Relaxed structures: TiAl

The outermost plane of Al on both faces of a (110) film of TiAl was replaced by Ga, Pt or Hg. The film has 8 atoms in its cell. They relaxed, at the in-plane lattice that an earlier step gave it.

A (110) film of TiAl, about 8 Å thick ({100} on the underlying cubic axes), relaxed in PBE:
8
Lattice="4.0661 0 0 0 3.9963 0 0 0 18.9904" pbc="T T F"
Al 0 1.998 6.524
Ti 2.033 0 6.576
Al 0 0 8.466
Ti 2.033 1.998 8.512
Ti 2.033 0 10.478
Al 0 1.998 10.524
Ti 2.033 1.998 12.414
Al 0 0 12.466

A (110) film of TiAl, about 8 Å thick ({100} on the underlying cubic axes), with Ga for the outermost Al, spin-polarized, relaxed in PBE:
8
Lattice="4.0661 0 0 0 3.9963 0 0 0 18.951" pbc="T T F"
Ti 2.033 0 6.548
Ga 0 1.998 6.527
Al 0 0 8.457
Ti 2.033 1.998 8.494
Ti 2.033 0 10.457
Al 0 1.998 10.494
Ga 0 0 12.424
Ti 2.033 1.998 12.403

A (110) film of TiAl, about 8 Å thick ({100} on the underlying cubic axes), with Pt for the outermost Al, spin-polarized, relaxed in PBE:
8
Lattice="4.0661 0 0 0 3.9963 0 0 0 18.951" pbc="T T F"
Ti 2.033 0 6.447
Pt 0 1.998 6.751
Al 0 0 8.441
Ti 2.033 1.998 8.478
Ti 2.033 0 10.473
Al 0 1.998 10.51
Pt 0 0 12.2
Ti 2.033 1.998 12.504

A (110) film of TiAl, about 8 Å thick ({100} on the underlying cubic axes), with Hg for the outermost Al, spin-polarized, relaxed in PBE:
8
Lattice="4.0661 0 0 0 3.9963 0 0 0 18.951" pbc="T T F"
Hg 0 1.998 6.343
Ti 2.033 0 6.503
Al 0 0 8.477
Ti 2.033 1.998 8.498
Ti 2.033 0 10.453
Al 0 1.998 10.474
Ti 2.033 1.998 12.448
Hg 0 0 12.608
